Relaxed structures: Nb5Ge

In Nb5Ge, a fraction x of the Nb atoms was replaced by Ta. Every composition used one cell of 6 atoms with 5 of these sites, and the atoms and the lattice relaxed.

Nb5Ge (Cmmm), relaxed in PBEsol (GPAW):
{"group": "Cmmm", "cell": {"a": 4.395, "b": 13.524, "c": 3.421}, "sites": [["Ge", "2c", 0, 0.5, 0.5], ["Nb", "2a", 0, 0, 0], ["Nb", "4i", 0, 0.3327, 0], ["Nb", "4j", 0, 0.1607, 0.5]]}

Ta2Nb3Ge (Cmmm), relaxed in PBEsol (GPAW):
{"group": "Cmmm", "cell": {"a": 4.447, "b": 13.468, "c": 3.419}, "sites": [["Ge", "2c", 0, 0.5, 0.5], ["Nb", "2a", 0, 0, 0], ["Nb", "4i", 0, 0.335, 0], ["Ta", "4j", 0, 0.1628, 0.5]]}

Ta3Nb2Ge (Cmmm), relaxed in PBEsol (GPAW):
{"group": "Cmmm", "cell": {"a": 4.423, "b": 13.428, "c": 3.449}, "sites": [["Ge", "2c", 0, 0.5, 0.5], ["Nb", "4j", 0, 0.1604, 0.5], ["Ta", "2a", 0, 0, 0], ["Ta", "4i", 0, 0.332, 0]]}

Ta4NbGe (Amm2), relaxed in PBEsol (GPAW):
{"group": "Amm2", "cell": {"a": 3.445, "b": 4.442, "c": 13.427}, "sites": [["Ge", "2b", 0.5, 0, 0.4999], ["Nb", "2b", 0.5, 0, 0.1614], ["Ta", "2a", 0, 0, 0.0006], ["Ta", "2a", 0, 0, 0.333], ["Ta", "2a", 0, 0, 0.6664], ["Ta", "2b", 0.5, 0, 0.8387]]}

Ta5Ge (Cmmm), relaxed in r2SCAN (VASP):
{"group": "Cmmm", "cell": {"a": 4.495, "b": 13.463, "c": 3.473}, "sites": [["Ge", "2c", 0, 0.5, 0.5], ["Ta", "2a", 0, 0, 0], ["Ta", "4i", 0, 0.3353, 0], ["Ta", "4j", 0, 0.162, 0.5]]}

Ta5Ge (Cmmm), relaxed in PBEsol (GPAW):
{"group": "Cmmm", "cell": {"a": 4.464, "b": 13.421, "c": 3.44}, "sites": [["Ge", "2c", 0, 0.5, 0.5], ["Ta", "2a", 0, 0, 0], ["Ta", "4i", 0, 0.3345, 0], ["Ta", "4j", 0, 0.1624, 0.5]]}
